RhNiAl4 (P4/mmm)

RhNiAl4 was modelled from RhCuAl4 (P4/mmm; itself made from Al2Cu by substitution) by replacing Cu by Ni.

Structure relaxed by r2SCAN in the program VASP. Relaxed separately: the machine-learned potential MACE-MPA-0.

Computing times, on virtual CPUs of a shared Intel Xeon server
Method | k-points | One run
r2SCAN (VASP) | 9×9×7 | 5 min on 1 CPU
SCAN (VASP) | 9×9×7 | 5.9 min on 1 CPU
MACE-MPA-0 | n/a | under 1 s on 1 CPU
One run is the wall time to compute the 6-atom cell from scratch, at fixed geometry with those k-points, plus any analysis of its bands, orbitals and charges, which differs between methods.

The properties listed below are for a state with no moment on Ni. The density of states is a broadened average over interpolated bands, and can be 20% or more from the value at the Fermi level itself.

The crystal is tetragonal (P4/mmm). Its primitive cell in extended XYZ format, in Å:
6
Lattice="4.2006 0 0 0 4.2006 0 0 0 5.3905" pbc="T T T"
Al 2.1 0 1.38
Al 0 2.1 1.38
Al 2.1 0 4.01
Al 0 2.1 4.01
Ni 0 0 2.695
Rh 0 0 0

Property | Method and value
Formation energy (eV/atom) | r2SCAN gives −0.586, MACE-MPA-0 gives −0.560
Volume per atom (Å³) | r2SCAN gives 15.85, MACE-MPA-0 gives 16.08
Bulk modulus (GPa) | MACE-MPA-0 gives 125
Density of states at E_F (states/eV per atom) | r2SCAN gives 0.38

It has no band gap in r2SCAN, and the states at the Fermi level are mainly Ni d and Rh d.

At 0 K, MACE-MPA-0 finds it unstable, with imaginary vibration in a supercell of 48 atoms (down to 75i cm⁻¹).